Relaxed structures: ZnSnSb2

The outermost plane of Sb on both faces of a (001) film of ZnSnSb2 was replaced by P or As. The film has 12 atoms in its cell. They relaxed, at the in-plane lattice that an earlier step gave it.

A (001) film of ZnSnSb2, about 14 Å thick, relaxed in PBEsol (VASP):
12
Lattice="4.5277 0 0 0 4.5277 0 0 0 25.9569" pbc="T T F"
Sb 0 2.264 6.258
Sn 0 0 8.019
Zn 2.264 2.264 7.958
Sb 2.264 0 9.833
Sb 0 2.264 11.164
Sn 0 0 12.978
Zn 2.264 2.264 12.978
Sb 2.264 0 14.793
Sb 0 2.264 16.124
Sn 0 0 17.938
Zn 2.264 2.264 17.999
Sb 2.264 0 19.699

A (001) film of ZnSnSb2, about 14 Å thick, with P for the outermost Sb, relaxed in PBEsol (VASP):
12
Lattice="4.5277 0 0 0 4.5277 0 0 0 26.429" pbc="T T F"
P 0 2.264 6.944
Zn 2.264 2.264 8.13
Sn 0 0 8.272
Sb 2.264 0 10.071
Sb 0 2.264 11.384
Sn 0 0 13.214
Zn 2.264 2.264 13.214
Sb 2.264 0 15.045
Sb 0 2.264 16.358
Sn 0 0 18.157
Zn 2.264 2.264 18.299
P 2.264 0 19.485

A (001) film of ZnSnSb2, about 14 Å thick, with As for the outermost Sb, relaxed in PBEsol (VASP):
12
Lattice="4.5277 0 0 0 4.5277 0 0 0 26.429" pbc="T T F"
As 0 2.264 6.78
Zn 2.264 2.264 8.156
Sn 0 0 8.275
Sb 2.264 0 10.08
Sb 0 2.264 11.392
Sn 0 0 13.214
Zn 2.264 2.264 13.214
Sb 2.264 0 15.037
Sb 0 2.264 16.349
Sn 0 0 18.154
Zn 2.264 2.264 18.273
As 2.264 0 19.649
